Relaxed structures: NiO

Films of NiO with (110) faces were cut to different thicknesses. Each has the bulk's composition, and bare surfaces. The in-plane lattice was held at the bulk's, and all atoms relaxed.

The (110) surface of NiO (Fm-3m), 7.3 Å film, spin-polarized, relaxed in PBEsol (Quantum ESPRESSO) (doubtful):
10
Lattice="2.8997 0 0 0 4.1009 0 0 0 18.8131" pbc="T T F"
Ni 1.45 2.05 6.539
O 1.45 0 6.667
Ni 0 0 7.906
O 0 2.05 8.034
O 1.45 0 9.407
Ni 1.45 2.05 9.407
O 0 2.05 10.78
Ni 0 0 10.907
O 1.45 0 12.146
Ni 1.45 2.05 12.274
